Computed properties of PbHg4Se2Te3 (C2/m)

This crystal was derived from CdHg4Se2Te3 (C2/m; itself made from HgTe by substitution) by replacing Cd by Pb.

How was it computed?
Structure relaxed by PBEsol in the program VASP. Also run on that structure: r2SCAN (VASP) and v2-sregTM (VASP). Relaxed separately: the machine-learned potential SevenNet-0.

Computing times, on virtual CPUs of a shared Intel Xeon server
Method | k-points | One run
PBEsol (VASP) | 9×9×9 | 2.9 min on 12 CPUs
r2SCAN (VASP) | 9×9×9 | 8.2 min on 16 CPUs
v2-sregTM (VASP) | 9×9×9 | 2.4 min on 16 CPUs
SevenNet-0 | n/a | under 1 s on 1 CPU
One run is the wall time to compute the 10-atom cell from scratch, at fixed geometry with those k-points, plus any analysis of its bands, orbitals and charges, which differs between methods.

A machine-learned potential finds that this structure, once disturbed, distorts and gains at least 58 meV per atom. v2-sregTM is a simplified and regularised form of Tao and Mo's meta-GGA. The density of states is a broadened average over interpolated bands, and can be 20% or more from the value at the Fermi level itself.

Where are the atoms?
The crystal is monoclinic (C2/m). Its primitive cell in POSCAR format:
PbHg4Se2Te3
1.0
0 -4.1892 0
-6.9631 2.0946 -0.0461
-1.9581 2.0946 -9.091
Se Pb Te Hg
2 1 3 4
Direct
0.8924 0.688 0.0968
0.1076 0.312 0.9032
0.5 0 0
0.7053 0.1044 0.3062
0.2947 0.8956 0.6938
0.5 0.5 0.5
0.0908 0.798 0.3835
0.2992 0.4068 0.1915
0.7008 0.5932 0.8085
0.9092 0.202 0.6165

What does the calculation predict?
Formation energy (eV/atom): PBEsol gives −0.144, SevenNet-0 gives −0.142
Volume per atom (Å³): PBEsol gives 26.48, SevenNet-0 gives 29.21
Density of states at E_F (states/eV per atom): PBEsol gives 0.41, r2SCAN gives 0.33, v2-sregTM gives 0.33

It has no band gap in PBEsol.

What is known of its stability?
At 0 K, SevenNet-0 finds it unstable, with imaginary vibration at the zone centre (down to 62i cm⁻¹).